Relaxed structures: VIn2AlO6

In VIn2AlO6, every V atom was replaced by Ti, Mn, Ni or As. Each began in the structure of VIn2AlO6, and the atoms and the lattice relaxed within its symmetry.

VIn2AlO6 (R3), spin-polarized, relaxed in PBEsol (Quantum ESPRESSO):
{"group": "R3", "cell": {"a": 5.215, "c": 13.54}, "sites": [["Al", "3a", 0, 0, 0.716], ["In", "3a", 0, 0, 0.4969], ["In", "3a", 0, 0, 0.9981], ["O", "9b", 0.0577, 0.7192, 0.7866], ["O", "9b", 0.0653, 0.3541, 0.2897], ["V", "3a", 0, 0, 0.2159]]}

TiIn2AlO6 (R3), spin-polarized, relaxed in PBEsol (Quantum ESPRESSO):
{"group": "R3", "cell": {"a": 5.265, "c": 13.526}, "sites": [["Al", "3a", 0, 0, 0.2837], ["In", "3a", 0, 0, 0.0023], ["In", "3a", 0, 0, 0.5077], ["O", "9b", 0.0045, 0.6087, 0.5464], ["O", "9b", 0.0201, 0.402, 0.0434], ["Ti", "3a", 0, 0, 0.781]]}

MnIn2AlO6 (R3), spin-polarized, unstable to distortion according to a learned potential, relaxed in PBEsol (Quantum ESPRESSO):
{"group": "R3", "cell": {"a": 5.211, "c": 13.617}, "sites": [["Al", "3a", 0, 0, 0.7164], ["In", "3a", 0, 0, 0.0005], ["In", "3a", 0, 0, 0.4983], ["Mn", "3a", 0, 0, 0.2175], ["O", "9b", 0.0554, 0.7162, 0.7854], ["O", "9b", 0.0641, 0.3557, 0.289]]}

NiIn2AlO6 (R3), spin-polarized, relaxed in PBEsol (Quantum ESPRESSO):
{"group": "R3", "cell": {"a": 5.177, "c": 13.367}, "sites": [["Al", "3a", 0, 0, 0.2821], ["In", "3a", 0, 0, 0.0032], ["In", "3a", 0, 0, 0.5021], ["Ni", "3a", 0, 0, 0.7857], ["O", "9b", 0.01, 0.616, 0.5463], ["O", "9b", 0.0169, 0.3996, 0.0441]]}

AsIn2AlO6 (R3), relaxed in PBEsol (Quantum ESPRESSO):
{"group": "R3", "cell": {"a": 5.253, "c": 14.716}, "sites": [["Al", "3a", 0, 0, 0.2849], ["As", "3a", 0, 0, 0.7656], ["In", "3a", 0, 0, 0.4992], ["In", "3a", 0, 0, 0.9776], ["O", "9b", 0.0246, 0.3049, 0.3789], ["O", "9b", 0.0339, 0.6842, 0.8934]]}
